Ta2NbS6 (P-31m)

Ta2NbS6 was built from TaS2 (P-3m1) by replacing 33.3% of the Ta by Cr in an ordered pattern, then replacing Cr by Nb.

We optimised the atoms and lattice with plane-wave rev-vdW-DF2 in VASP, keeping the symmetry.

Computing times, on virtual CPUs of a shared AMD EPYC server
Method | k-points | One run
rev-vdW-DF2 (VASP) | 7×7×6 | not given
MS0 (VASP) | 7×7×6 | not given
r2SCAN+D3(BJ) (VASP) | 7×7×6 | not given
PBEsol+DMFT (w2dynamics) | 6×6×6 | 15 min on 8 CPUs
One run is the wall time to compute the 9-atom cell from scratch, at fixed geometry with those k-points, plus any analysis of its bands, orbitals and charges, which differs between methods. DMFT's k-points and times are for primitive cells, which can have fewer atoms, and one run covers its bands and all the iterations of its loop.

The formation energy's elemental references include the S8 molecule. The density of states is a broadened average over interpolated bands, and can be 20% or more from the value at the Fermi level itself.

The crystal is trigonal (P-31m). Its primitive cell in JSON:
{"lattice_angstrom": [[0.0, 5.8042, 0.0], [-5.0266, -2.9021, 0.0], [0.0, 0.0, 5.8862]], "species": ["S", "S", "S", "S", "S", "S", "Nb", "Ta", "Ta"], "fractional": [[0.3353, 0.0, 0.2626], [0.6647, 0.6647, 0.2626], [0.0, 0.3353, 0.2626], [0.0, 0.6647, 0.7374], [0.3353, 0.3353, 0.7374], [0.6647, 0.0, 0.7374], [0.0, 0.0, 0.0], [0.3333, 0.6667, 0.0], [0.6667, 0.3333, 0.0]]}

Formation energy (eV/atom): rev-vdW-DF2 gives −1.186
Volume per atom (Å³): rev-vdW-DF2 gives 19.08
Density of states at E_F (states/eV per atom): rev-vdW-DF2 gives 0.52

It has no band gap in rev-vdW-DF2, and the states at the Fermi level are mainly Ta d, Nb d and S p. Dynamical mean-field theory (PBEsol+DMFT in w2dynamics; U = 3 eV and J = 0.48 eV on Nb d; a static U of 3 eV on S p) describes the paramagnet at 600 K. Such results depend on U and J, and some true Mott insulators stay metals. The paramagnet is a Fermi liquid. It has a mass enhancement of 1.1 and no large unscreened d moment.